Relaxed structures: Ru5Si3

One point defect at a time was put into Ru5Si3: Si vacancy; Ru-on-Si antisite. The perfect cell has 32 atoms. Its lattice was held, and the atoms relaxed.

Ru5Si3 (P63/mcm), relaxed in r2SCAN:
{"group": "P6_3/mcm", "cell": {"a": 6.847, "c": 5.186}, "sites": [["Ru", "4d", "1/3", "2/3", 0], ["Ru", "6g", 0, 0.2509, 0.25], ["Si", "6g", 0, 0.397, 0.75]]}

Ru5Si3 (P63/mcm), relaxed in PBEsol:
{"group": "P6_3/mcm", "cell": {"a": 6.823, "c": 5.173}, "sites": [["Ru", "4d", "1/3", "2/3", 0], ["Ru", "6g", 0, 0.2478, 0.25], ["Si", "6g", 0, 0.3979, 0.75]]}

A neutral Si vacancy in Ru5Si3 (P63/mcm), 32-atom cell, relaxed in r2SCAN:
{"group": "Amm2", "cell": {"a": 10.372, "b": 11.859, "c": 6.847}, "sites": [["Ru", "2a", 0, 0, 0.2485], ["Ru", "2b", 0.5, 0, 0.2472], ["Ru", "4c", 0.2486, 0, 0.7568], ["Ru", "4d", 0, 0.123, 0.8798], ["Ru", "4e", 0.5, 0.1175, 0.8746], ["Ru", "8f", 0.126, 0.166, 0.5022], ["Ru", "8f", 0.2487, 0.1227, 0.1232], ["Ru", "8f", 0.3771, 0.1657, 0.4958], ["Si", "2a", 0, 0, 0.6036], ["Si", "4c", 0.2611, 0, 0.401], ["Si", "4d", 0, 0.1998, 0.2017], ["Si", "4e", 0.5, 0.1981, 0.1915], ["Si", "8f", 0.2597, 0.1991, 0.8008]]}

A neutral Si vacancy in Ru5Si3 (P63/mcm), 32-atom cell, relaxed in PBEsol:
{"group": "Amm2", "cell": {"a": 10.346, "b": 11.818, "c": 6.823}, "sites": [["Ru", "2a", 0, 0, 0.7538], ["Ru", "2b", 0.5, 0, 0.7531], ["Ru", "4c", 0.2503, 0, 0.2409], ["Ru", "4d", 0, 0.1219, 0.1187], ["Ru", "4e", 0.5, 0.1157, 0.1263], ["Ru", "8f", 0.1261, 0.1659, 0.4974], ["Ru", "8f", 0.2485, 0.1215, 0.878], ["Ru", "8f", 0.3774, 0.1653, 0.5041], ["Si", "2a", 0, 0, 0.3969], ["Si", "4c", 0.2606, 0, 0.5984], ["Si", "4d", 0, 0.2002, 0.7976], ["Si", "4e", 0.5, 0.1981, 0.8092], ["Si", "8f", 0.2592, 0.1996, 0.1995]]}

A neutral Ru-on-Si antisite in Ru5Si3 (P63/mcm), 32-atom cell, relaxed in r2SCAN:
32
Lattice="6.8468 0 0 -3.4234 5.9295 0 0 0 10.372" pbc="T T T"
Ru 3.192 2.449 0.143
Ru 0.574 3.563 0.105
Ru 0.826 0.052 0.519
Ru 0.228 5.919 1.066
Ru 5.643 1.656 1.209
Si -2.039 3.909 1.385
Si 1.32 1.992 1.701
Ru 2.484 4.576 1.687
Ru 3.478 2.036 2.702
Ru -0.022 3.852 2.65
Si -0.646 5.923 3.738
Si -1.324 2.341 3.984
Si 2.1 3.574 3.99
Ru 5.164 0.007 4.056
Ru 0.908 1.457 4.089
Ru -2.523 4.482 4.079
Ru 0.034 3.956 5.243
Ru 3.466 1.942 5.285
Ru 2.62 4.484 6.424
Ru -1.724 5.899 6.427
Ru -0.803 1.431 6.466
Si 1.417 2.356 6.466
Si -2.014 3.523 6.473
Si 0.735 5.904 6.47
Ru 3.592 1.841 7.909
Ru -0.011 4.012 7.857
Ru 0.849 1.4 8.653
Si 2.132 3.564 8.709
Ru -2.581 4.518 8.69
Ru 1.864 5.918 9.205
Si -1.346 2.441 9.279
Si -0.64 5.912 9.271

A neutral Ru-on-Si antisite in Ru5Si3 (P63/mcm), 32-atom cell, relaxed in PBEsol:
32
Lattice="6.8231 0 0 -3.4115 5.909 0 0 0 10.3458" pbc="T T T"
Ru 3.193 2.418 0.146
Ru 0.549 3.53 0.095
Ru 0.886 0.105 0.509
Ru 0.2 5.901 1.113
Ru 5.638 1.595 1.266
Si -2.021 3.891 1.309
Ru 2.464 4.618 1.616
Si 1.325 2.021 1.724
Ru -0.038 3.843 2.634
Ru 3.464 2.072 2.705
Si 2.752 0.012 3.705
Ru 5.151 0.02 3.95
Si -1.336 2.359 3.996
Si 2.08 3.576 3.987
Ru 0.887 1.454 4.074
Ru -2.539 4.498 4.053
Ru 0.028 3.967 5.214
Ru 3.44 1.946 5.285
Ru -0.802 1.425 6.392
Si 1.412 2.364 6.444
Ru 2.606 4.501 6.389
Ru -1.743 5.882 6.399
Si 0.724 5.885 6.427
Si -2.018 3.51 6.476
Ru -0.021 4 7.828
Ru 3.63 1.757 7.929
Ru 0.825 1.366 8.598
Si 2.124 3.514 8.662
Ru -2.58 4.476 8.682
Si -1.316 2.401 9.263
Si -0.617 5.856 9.263
Ru 1.922 5.846 9.405
